Relaxed structures: VAl3

In VAl3, every V atom was replaced by Ti or Cu. Each began in the structure of VAl3, and the atoms and the lattice relaxed within its symmetry.

CuAl3 (I4/mmm), relaxed in LDA (GPAW):
{"group": "I4/mmm", "cell": {"a": 3.854, "c": 7.743}, "sites": [["Al", "2b", 0, 0, 0.5], ["Al", "4d", 0, 0.5, 0.25], ["Cu", "2a", 0, 0, 0]]}

TiAl3 (I4/mmm), held on the lattice of VAl3, relaxed in LDA (GPAW):
{"group": "I4/mmm", "cell": {"a": 3.708, "c": 8.188}, "sites": [["Al", "2b", 0, 0, 0.5], ["Al", "4d", 0, 0.5, 0.25], ["Ti", "2a", 0, 0, 0]]}

TiAl3 (I4/mmm), held on the lattice of VAl3, relaxed in PBE (SIESTA):
{"group": "I4/mmm", "cell": {"a": 3.773, "c": 8.319}, "sites": [["Al", "2b", 0, 0, 0.5], ["Al", "4d", 0, 0.5, 0.25], ["Ti", "2a", 0, 0, 0]]}
